Computed properties of CoZrNi2Si4 (Pm)

This crystal was modelled from CoPtNi2Si4 (Pm; itself made from NiSi by substitution) by replacing Pt by Zr.

How was it computed?
PBEsol: plane-wave DFT (VASP), gave the structure
SevenNet-l3i5: machine-learned potential, relaxed for itself

Computing times, on virtual CPUs of a shared server
Method | k-points | One run
PBEsol (VASP) | 8×12×7 | 3.3 min on 2 CPUs
r2SCAN (VASP) | 8×12×7 | 4.1 min on 6 CPUs
SevenNet-l3i5 | n/a | under 1 s on 1 CPU
One run is the wall time to compute the 8-atom cell from scratch, at fixed geometry with those k-points, plus any analysis of its bands, orbitals and charges, which differs between methods.

The cell's proportions changed by 26% as it relaxed. A machine-learned potential finds that this structure, once disturbed, distorts and gains at least 16 meV per atom. The density of states is a broadened average over interpolated bands, and can be 20% or more from the value at the Fermi level itself. The properties listed below are for a state with no moment on Co or Ni.

Where are the atoms?
The crystal is monoclinic, Pm (No. 6), with a = 5.305 Å, b = 3.656 Å, c = 5.483 Å, β = 102.0°. Its sites are Si 1b (0.851, 1/2, 0.588), 1a (0.193, 0, 0.404), 1b (0.363, 1/2, 0.881), 1a (0.574, 0, 0.176); Co 1b (0.457, 1/2, 0.344); Ni 1a (0.567, 0, 0.724), 1a (0.087, 0, 0.789); Zr 1b (0.908, 1/2, 0.094).

What does the calculation predict?
Property | Method and value
Formation energy (eV/atom) | PBEsol gives −0.560, SevenNet-l3i5 gives −0.541
Volume per atom (Å³) | PBEsol gives 13.00, SevenNet-l3i5 gives 13.31
Bulk modulus (GPa) | SevenNet-l3i5 gives 155
Density of states at E_F (states/eV per atom) | PBEsol gives 0.45

It has no band gap in PBEsol, and the states at the Fermi level are mainly Ni d and Co d. The tight-binding model GFN1-xTB has no result, as its cell changes shape by over a third as it relaxes.

What is known of its stability?
At 0 K, SevenNet-l3i5 finds a vibration that is very soft or unstable.